Computed properties of BaAu2AlGa (Pmm2)

BaAu2AlGa was built from BaAu2Ga2 (P4/nmm) by making a 1 + 1 superlattice of Ga and Al (100) planes.

VASP relaxed the cell in r2SCAN, with PBE PAW potentials (Al, Ga_d, Ba_sv_GW, Au), a 520 eV cutoff, Gaussian smearing of 0.1 eV. A copy was also relaxed with PBEsol (VASP) and the machine-learned potential MACE-MPA-0.

Computing times, on virtual CPUs of a shared Intel Xeon server
Method | k-points | One run
r2SCAN (VASP) | 6×6×3 | 5 min on 2 CPUs
PBEsol (VASP) | 6×6×3 | 2.6 min on 2 CPUs
OFR2 (VASP) | 6×6×3 | 11 min on 2 CPUs
rSCAN (VASP) | 6×6×3 | 3.9 min on 4 CPUs
HSE06 (VASP) | 8×8×4 | 1.7 h on 16 CPUs
MACE-MPA-0 | n/a | under 1 s on 1 CPU
One run is the wall time to compute the 10-atom cell from scratch, at fixed geometry with those k-points, plus any analysis of its bands, orbitals and charges, which differs between methods. HSE06 (VASP) takes its exact exchange from every second k-point along each axis.

Optical values are for the mean permittivity over polarisations, from direct transitions, broadened by 0.1 eV or more, and lack excitons, local fields and phonons. They have a k-mesh of their own (8×8×4), which can leave them a few per cent off. Free electrons have Gaussian fillings of 0.2 eV here, and an assumed damping of 0.1 eV. In tests on known metals, the reflectance of orange or red light was typically 5 points off, but up to 30 in coloured ones such as copper and gold. In tests on known crystals, the index and extinction at 193 nm were typically 0.1 off, and at times 0.6.

data_BaAu2AlGa
_symmetry_space_group_name_H-M 'Pmm2'
_symmetry_Int_Tables_number 25
_cell_length_a 4.645
_cell_length_b 4.647
_cell_length_c 10.548
_cell_angle_alpha 90
_cell_angle_beta 90
_cell_angle_gamma 90
loop_
_atom_site_label
_atom_site_fract_x
_atom_site_fract_y
_atom_site_fract_z
Al1 0 0 0.5004
Ga1 0.5 0.5 0.5004
Ga2 0.5 0 0.1207
Al2 0 0.5 0.8813
Ba1 0.5 0 0.7488
Ba2 0 0.5 0.2492
Au1 0 0 0.9967
Au2 0.5 0.5 0.9969
Au3 0.5 0 0.3783
Au4 0 0.5 0.6274

Property | r2SCAN | PBEsol | MACE-MPA-0
Formation energy (eV/atom) | −0.642 | −0.608 | −0.592
Volume per atom (Å³) | 22.77 | 22.09 | 23.48
Reflectance at 589 nm (%) | 64.3 | 69.4 | n/a
Refractive index at 589 nm | 2.51 | 2.03 | n/a
Extinction coefficient at 193 nm | 1.85 | 1.72 | n/a
Bulk modulus (GPa) | n/a | n/a | 58

It has no band gap in r2SCAN. It has none in HSE06 either. With 9×9×4 k-points in place of 6×6×3, r2SCAN gives a refractive index at 589 nm of 2.12. In GPAW, PBEsol gives an extinction coefficient at 193 nm of 1.87 (while in VASP it gives 1.72).

At 0 K, MACE-MPA-0 finds no imaginary vibration in a supercell of 40 atoms.